Relaxed structures: In3GaTe4

A uniaxial stress strained In3GaTe4 along [010]. Positive strain is tensile. The atoms and the rest of the lattice relaxed, so that the only stress is the imposed one.

In3GaTe4 (Pmmm), -0.8% uniaxial strain along [010], relaxed in r2SCAN (VASP):
{"group": "Pmmm", "cell": {"a": 4.371, "b": 6.093, "c": 8.724}, "sites": [["Ga", "1c", 0, 0, 0.5], ["In", "1a", 0, 0, 0], ["In", "2t", 0.5, 0.5, 0.2537], ["Te", "1e", 0, 0.5, 0], ["Te", "1g", 0, 0.5, 0.5], ["Te", "2s", 0.5, 0, 0.2537]]}

In3GaTe4 (Pmmm), -0.8% uniaxial strain along [010], relaxed in PBEsol (VASP):
{"group": "Pmmm", "cell": {"a": 4.318, "b": 6.036, "c": 8.613}, "sites": [["Ga", "1c", 0, 0, 0.5], ["In", "1a", 0, 0, 0], ["In", "2t", 0.5, 0.5, 0.253], ["Te", "1e", 0, 0.5, 0], ["Te", "1g", 0, 0.5, 0.5], ["Te", "2s", 0.5, 0, 0.2566]]}

In3GaTe4 (Pmmm), -1.6% uniaxial strain along [010], relaxed in r2SCAN (VASP):
{"group": "Pmmm", "cell": {"a": 4.377, "b": 6.044, "c": 8.745}, "sites": [["Ga", "1c", 0, 0, 0.5], ["In", "1a", 0, 0, 0], ["In", "2t", 0.5, 0.5, 0.2538], ["Te", "1e", 0, 0.5, 0], ["Te", "1g", 0, 0.5, 0.5], ["Te", "2s", 0.5, 0, 0.2541]]}

In3GaTe4 (Pmmm), -1.6% uniaxial strain along [010], relaxed in PBEsol (VASP):
{"group": "Pmmm", "cell": {"a": 4.326, "b": 5.987, "c": 8.634}, "sites": [["Ga", "1c", 0, 0, 0.5], ["In", "1a", 0, 0, 0], ["In", "2t", 0.5, 0.5, 0.2531], ["Te", "1e", 0, 0.5, 0], ["Te", "1g", 0, 0.5, 0.5], ["Te", "2s", 0.5, 0, 0.2568]]}

In3GaTe4 (Pmmm), -2.4% uniaxial strain along [010], relaxed in r2SCAN (VASP):
{"group": "Pmmm", "cell": {"a": 4.382, "b": 5.995, "c": 8.773}, "sites": [["Ga", "1c", 0, 0, 0.5], ["In", "1a", 0, 0, 0], ["In", "2t", 0.5, 0.5, 0.2538], ["Te", "1e", 0, 0.5, 0], ["Te", "1g", 0, 0.5, 0.5], ["Te", "2s", 0.5, 0, 0.2545]]}

In3GaTe4 (Pmmm), -2.4% uniaxial strain along [010], relaxed in PBEsol (VASP):
{"group": "Pmmm", "cell": {"a": 4.334, "b": 5.938, "c": 8.654}, "sites": [["Ga", "1c", 0, 0, 0.5], ["In", "1a", 0, 0, 0], ["In", "2t", 0.5, 0.5, 0.2532], ["Te", "1e", 0, 0.5, 0], ["Te", "1g", 0, 0.5, 0.5], ["Te", "2s", 0.5, 0, 0.2571]]}

In3GaTe4 (Pmmm), -2.4% uniaxial strain along [010], other dimensions held, relaxed in r2SCAN (VASP):
{"group": "Pmmm", "cell": {"a": 4.364, "b": 5.995, "c": 8.703}, "sites": [["Ga", "1c", 0, 0, 0.5], ["In", "1a", 0, 0, 0], ["In", "2t", 0.5, 0.5, 0.2537], ["Te", "1e", 0, 0.5, 0], ["Te", "1g", 0, 0.5, 0.5], ["Te", "2s", 0.5, 0, 0.2549]]}

In3GaTe4 (Pmmm), -2.4% uniaxial strain along [010], other dimensions held, relaxed in PBEsol (VASP):
{"group": "Pmmm", "cell": {"a": 4.31, "b": 5.938, "c": 8.593}, "sites": [["Ga", "1c", 0, 0, 0.5], ["In", "1a", 0, 0, 0], ["In", "2t", 0.5, 0.5, 0.253], ["Te", "1e", 0, 0.5, 0], ["Te", "1g", 0, 0.5, 0.5], ["Te", "2s", 0.5, 0, 0.2574]]}
